Relaxed structures: Al3As2Sb

Films of Al3As2Sb with (11-20) faces were cut to different thicknesses. Each has the bulk's composition, and bare surfaces. Indices refer to the conventional cell of the ordered crystal (P3m1). The in-plane lattice was held at the bulk's, and all atoms relaxed.

The (11-20) surface of Al3As2Sb (P3m1), 4.1 Å film, relaxed in PBEsol (VASP):
12
Lattice="10.1393 0 0 0 7.1556 0 0 0 15.0664" pbc="T T F"
Sb 5.774 6.175 6.045
As 9.186 1.426 6.356
As 2.357 3.732 6.362
Al 6.974 1.029 7.308
Al 0.146 3.38 7.324
Al 3.446 5.724 7.266
Al 0.146 6.958 7.743
Al 3.446 2.146 7.8
Al 6.974 4.607 7.759
As 2.357 0.154 8.704
As 9.186 5.004 8.71
Sb 5.774 2.598 9.022

The (11-20) surface of Al3As2Sb (P3m1), 6.2 Å film, relaxed in PBEsol (VASP):
18
Lattice="10.1393 0 0 0 7.1556 0 0 0 17.1328" pbc="T T F"
Sb 5.93 5.888 6.081
As 2.452 3.583 6.348
As 9.397 1.189 6.356
Al 7.02 1.006 6.862
Al 0.117 3.385 6.997
Al 3.414 5.751 6.954
As 2.388 0.168 8.566
Al 10.023 0.207 8.566
Al 3.064 2.606 8.566
Sb 5.759 2.591 8.566
As 9.197 4.978 8.566
Al 6.696 5.09 8.566
Al 0.117 3.385 10.136
Al 3.414 5.751 10.179
Al 7.02 1.006 10.271
As 9.397 1.189 10.777
As 2.452 3.583 10.785
Sb 5.93 5.888 11.052

The (11-20) surface of Al3As2Sb (P3m1), 8.3 Å film, relaxed in PBEsol (VASP):
24
Lattice="10.1393 0 0 0 7.1556 0 0 0 19.1993" pbc="T T F"
Sb 5.899 5.915 5.971
As 9.391 1.196 6.362
As 2.48 3.568 6.379
Al 7.04 0.929 6.951
Al 0.182 3.326 7.139
Al 3.472 5.693 7.093
Al 6.781 4.97 8.319
Al 10.045 0.129 8.48
Al 3.155 2.502 8.491
As 2.391 0.114 8.632
Sb 5.825 2.521 8.643
As 9.246 4.916 8.639
As 9.246 1.338 10.561
As 2.391 3.692 10.567
Sb 5.825 6.099 10.556
Al 10.045 3.706 10.719
Al 3.155 6.08 10.709
Al 6.781 1.392 10.88
Al 3.472 2.116 12.106
Al 0.182 6.904 12.06
Al 7.04 4.506 12.249
As 9.391 4.774 12.838
As 2.48 7.146 12.82
Sb 5.899 2.337 13.228
